Crystal record: Pt4In5Ga3 (P-43m)

This crystal was modelled from PtIn2 (Fm-3m) by replacing 37.5% of the In by Ga in an ordered pattern.

How was it computed?
Structure relaxed by r2SCAN in our DFT code. Relaxed separately: PBEsol (our DFT code) and the machine-learned potential MACE-MPA-0.

Computing times, on virtual CPUs of a shared Intel Xeon (Granite Rapids) server
Method | k-points | One run
r2SCAN (our DFT code) | 5×5×5 | 1.8 min on 1 CPU
r2SCAN (GPAW) | 5×5×5 | not given
PBEsol (our DFT code) | 5×5×5 | 94 s on 1 CPU
r2SCAN (our DFT code, second run) | 5×5×5 | 32 s on 1 CPU
MACE-MPA-0 | n/a | under 1 s on 1 CPU
One run is the wall time to compute the 12-atom cell from scratch, at fixed geometry with those k-points, plus any analysis of its bands, orbitals and charges, which differs between methods.

The density of states is a broadened average over interpolated bands, and can be 20% or more from the value at the Fermi level itself.

Where are the atoms?
{"space_group": "P-43m (No. 215)", "abc_angstrom": [6.245, 6.245, 6.245], "angles": [90, 90, 90], "sites": [["Ga", "3c", 0, 0.5, 0.5], ["In", "1a", 0, 0, 0], ["In", "3d", 0, 0, 0.5], ["In", "1b", 0.5, 0.5, 0.5], ["Pt", "4e", 0.2556, 0.2556, 0.2556]]}

What does the calculation predict?
Property | Method and value
Formation energy (eV/atom) | r2SCAN gives −0.572, PBEsol gives −0.477, MACE-MPA-0 gives −0.495
Volume per atom (Å³) | r2SCAN gives 20.29, PBEsol gives 20.05, MACE-MPA-0 gives 21.16
Bulk modulus (GPa) | MACE-MPA-0 gives 84
Density of states within 0.4 eV of E_F (states/eV per atom) | r2SCAN gives 0.33, PBEsol gives 0.35

It has no band gap in r2SCAN. With 7×7×7 k-points in place of 5×5×5, r2SCAN gives a density of states within 0.4 eV of E_F of 0.37 states/eV per atom.

What is known of its stability?
At 0 K, MACE-MPA-0 finds no imaginary vibration at the zone centre.